Relaxed structures: LaVO4

A uniaxial stress strained LaVO4 along [100]. Positive strain is tensile. The atoms and the rest of the lattice relaxed, so that the only stress is the imposed one.

LaVO4 (I41/amd), relaxed in SOGGA (VASP):
{"group": "I4_1/amd", "origin": 2, "cell": {"a": 7.417, "c": 6.477}, "sites": [["La", "4b", 0, 0.25, 0.375], ["O", "16h", 0, 0.0721, 0.7065], ["V", "4a", 0, 0.25, 0.875]]}

LaVO4 (I41/amd), -2% uniaxial strain along [100], relaxed in r2SCAN (VASP):
{"group": "Imma", "cell": {"a": 7.313, "b": 7.476, "c": 6.584}, "sites": [["La", "4e", 0, 0.25, 0.1267], ["O", "8h", 0, 0.0725, 0.7918], ["O", "8i", 0.1794, 0.25, 0.4597], ["V", "4e", 0, 0.25, 0.6275]]}

LaVO4 (I41/amd), -2% uniaxial strain along [100], relaxed in PBEsol (Quantum ESPRESSO):
{"group": "Imma", "cell": {"a": 7.289, "b": 7.454, "c": 6.526}, "sites": [["La", "4e", 0, 0.25, 0.1269], ["O", "8h", 0, 0.0724, 0.7934], ["O", "8i", 0.1795, 0.25, 0.4584], ["V", "4e", 0, 0.25, 0.6277]]}

LaVO4 (I41/amd), -2% uniaxial strain along [100], relaxed in SOGGA (VASP):
{"group": "Imma", "cell": {"a": 7.269, "b": 7.433, "c": 6.51}, "sites": [["La", "4e", 0, 0.25, 0.1268], ["O", "8h", 0, 0.0721, 0.794], ["O", "8i", 0.1797, 0.25, 0.4579], ["V", "4e", 0, 0.25, 0.6278]]}

LaVO4 (I41/amd), -1% uniaxial strain along [100], relaxed in r2SCAN (VASP):
{"group": "Imma", "cell": {"a": 7.388, "b": 7.469, "c": 6.566}, "sites": [["La", "4e", 0, 0.25, 0.1258], ["O", "8h", 0, 0.0725, 0.7917], ["O", "8i", 0.1785, 0.25, 0.459], ["V", "4e", 0, 0.25, 0.6261]]}

LaVO4 (I41/amd), -1% uniaxial strain along [100], relaxed in PBEsol (Quantum ESPRESSO):
{"group": "Imma", "cell": {"a": 7.363, "b": 7.445, "c": 6.508}, "sites": [["La", "4e", 0, 0.25, 0.1258], ["O", "8h", 0, 0.0724, 0.7932], ["O", "8i", 0.1785, 0.25, 0.4576], ["V", "4e", 0, 0.25, 0.6263]]}

LaVO4 (I41/amd), -1% uniaxial strain along [100], relaxed in SOGGA (VASP):
{"group": "Imma", "cell": {"a": 7.343, "b": 7.425, "c": 6.493}, "sites": [["La", "4e", 0, 0.25, 0.1258], ["O", "8h", 0, 0.0721, 0.7937], ["O", "8i", 0.1788, 0.25, 0.4571], ["V", "4e", 0, 0.25, 0.6263]]}

LaVO4 (I41/amd), +1% uniaxial strain along [100], relaxed in r2SCAN (VASP):
{"group": "Imma", "cell": {"a": 7.456, "b": 7.537, "c": 6.534}, "sites": [["La", "4e", 0, 0.25, 0.1256], ["O", "8h", 0, 0.0736, 0.7921], ["O", "8i", 0.1775, 0.25, 0.4583], ["V", "4e", 0, 0.25, 0.626]]}

LaVO4 (I41/amd), +1% uniaxial strain along [100], relaxed in PBEsol (Quantum ESPRESSO):
{"group": "Imma", "cell": {"a": 7.431, "b": 7.512, "c": 6.477}, "sites": [["La", "4e", 0, 0.25, 0.1256], ["O", "8h", 0, 0.0735, 0.7936], ["O", "8i", 0.1776, 0.25, 0.457], ["V", "4e", 0, 0.25, 0.6261]]}

LaVO4 (I41/amd), +1% uniaxial strain along [100], relaxed in SOGGA (VASP):
{"group": "Imma", "cell": {"a": 7.41, "b": 7.491, "c": 6.462}, "sites": [["La", "4e", 0, 0.25, 0.1257], ["O", "8h", 0, 0.0732, 0.7941], ["O", "8i", 0.1779, 0.25, 0.4565], ["V", "4e", 0, 0.25, 0.6261]]}

LaVO4 (I41/amd), +2% uniaxial strain along [100], relaxed in r2SCAN (VASP):
{"group": "Imma", "cell": {"a": 7.449, "b": 7.611, "c": 6.52}, "sites": [["La", "4e", 0, 0.25, 0.126], ["O", "8h", 0, 0.0748, 0.7926], ["O", "8i", 0.1775, 0.25, 0.4582], ["V", "4e", 0, 0.25, 0.6269]]}

LaVO4 (I41/amd), +2% uniaxial strain along [100], relaxed in PBEsol (Quantum ESPRESSO):
{"group": "Imma", "cell": {"a": 7.424, "b": 7.586, "c": 6.465}, "sites": [["La", "4e", 0, 0.25, 0.1261], ["O", "8h", 0, 0.0747, 0.7941], ["O", "8i", 0.1776, 0.25, 0.457], ["V", "4e", 0, 0.25, 0.627]]}

LaVO4 (I41/amd), +2% uniaxial strain along [100], relaxed in SOGGA (VASP):
{"group": "Imma", "cell": {"a": 7.403, "b": 7.565, "c": 6.449}, "sites": [["La", "4e", 0, 0.25, 0.1261], ["O", "8h", 0, 0.0744, 0.7946], ["O", "8i", 0.1779, 0.25, 0.4565], ["V", "4e", 0, 0.25, 0.6271]]}

LaVO4 (I41/amd), +2% uniaxial strain along [100], other dimensions held, relaxed in r2SCAN (VASP):
{"group": "Imma", "cell": {"a": 7.462, "b": 7.611, "c": 6.55}, "sites": [["La", "4e", 0, 0.25, 0.1258], ["O", "8h", 0, 0.0749, 0.7922], ["O", "8i", 0.1772, 0.25, 0.4584], ["V", "4e", 0, 0.25, 0.6266]]}

LaVO4 (I41/amd), +2% uniaxial strain along [100], other dimensions held, relaxed in PBEsol (Quantum ESPRESSO):
{"group": "Imma", "cell": {"a": 7.438, "b": 7.586, "c": 6.492}, "sites": [["La", "4e", 0, 0.25, 0.1259], ["O", "8h", 0, 0.0748, 0.7937], ["O", "8i", 0.1773, 0.25, 0.4571], ["V", "4e", 0, 0.25, 0.6268]]}

LaVO4 (I41/amd), +2% uniaxial strain along [100], other dimensions held, relaxed in SOGGA (VASP):
{"group": "Imma", "cell": {"a": 7.417, "b": 7.565, "c": 6.477}, "sites": [["La", "4e", 0, 0.25, 0.1259], ["O", "8h", 0, 0.0745, 0.7943], ["O", "8i", 0.1776, 0.25, 0.4566], ["V", "4e", 0, 0.25, 0.6268]]}
